Relaxed structures: CoNiSi4

Biaxial strain was applied to CoNiSi4 in the (001) plane. Positive strain is tensile. The atoms and the rest of the lattice relaxed, so that the only stress is the imposed one.

CoNiSi4 (P4/mmm), -2% biaxial strain in the (001) plane, relaxed in PBEsol (VASP):
{"group": "P4/mmm", "cell": {"a": 3.693, "c": 5.47}, "sites": [["Co", "1d", 0.5, 0.5, 0.5], ["Ni", "1a", 0, 0, 0], ["Si", "4i", 0, 0.5, 0.2547]]}

CoNiSi4 (P4/mmm), -1% biaxial strain in the (001) plane, relaxed in PBEsol (VASP):
{"group": "P4/mmm", "cell": {"a": 3.73, "c": 5.402}, "sites": [["Co", "1d", 0.5, 0.5, 0.5], ["Ni", "1a", 0, 0, 0], ["Si", "4i", 0, 0.5, 0.2544]]}

CoNiSi4 (P4/mmm), +1% biaxial strain in the (001) plane, relaxed in PBEsol (VASP):
{"group": "P4/mmm", "cell": {"a": 3.806, "c": 5.282}, "sites": [["Co", "1d", 0.5, 0.5, 0.5], ["Ni", "1a", 0, 0, 0], ["Si", "4i", 0, 0.5, 0.2537]]}

CoNiSi4 (P4/mmm), +2% biaxial strain in the (001) plane, relaxed in PBEsol (VASP):
{"group": "P4/mmm", "cell": {"a": 3.843, "c": 5.223}, "sites": [["Co", "1d", 0.5, 0.5, 0.5], ["Ni", "1a", 0, 0, 0], ["Si", "4i", 0, 0.5, 0.2533]]}

CoNiSi4 (P4/mmm), +2% biaxial strain in the (001) plane, other dimensions held, relaxed in PBEsol (VASP):
{"group": "P4/mmm", "cell": {"a": 3.843, "c": 5.341}, "sites": [["Co", "1d", 0.5, 0.5, 0.5], ["Ni", "1a", 0, 0, 0], ["Si", "4i", 0, 0.5, 0.2539]]}
